Relaxed structures: HfSnS3Se

In a sheet of HfSnS3Se, every Sn atom was replaced by V or Zr. Each began in the structure of HfSnS3Se, and the atoms and the in-plane lattice relaxed within its symmetry.

A sheet of HfSnS3Se, relaxed in LDA (GPAW):
6
Lattice="3.6077 0 0 0 6.375 0 0 0 16.0951" pbc="T T F"
S 1.804 1.072 6.509
S 0 4.187 6.535
Hf 0 6.339 7.829
Sn 1.804 3.225 8.064
S 1.804 5.427 9.363
Se 0 2.062 9.579

A sheet of HfVS3Se, spin-polarized, relaxed in LDA (GPAW):
6
Lattice="3.3596 0 0 0 5.8472 0 0 0 16.0409" pbc="T T F"
S 1.68 1.088 6.463
S 0 3.782 6.523
V 1.68 2.946 7.92
Hf 0 5.826 7.907
S 1.68 4.784 9.403
Se 0 2.039 9.525

A sheet of HfZrS3Se, relaxed in LDA (GPAW):
6
Lattice="3.605 0 0 0 6.2457 0 0 0 16.1243" pbc="T T F"
S 0 4.176 6.537
S 1.802 1.031 6.552
Zr 1.802 3.132 7.944
Hf 0 6.23 7.971
S 1.802 5.219 9.392
Se 0 2.071 9.584

A sheet of HfVS3Se, held on the lattice of HfSnS3Se, spin-polarized, relaxed in LDA (GPAW):
6
Lattice="3.6075 0 0 0 6.3753 0 0 0 16.0951" pbc="T T F"
S 1.804 1.154 6.621
S 0 4.175 6.702
V 1.804 3.109 7.803
Hf 0 6.346 8.041
S 1.804 5.242 9.318
Se 0 2.287 9.393
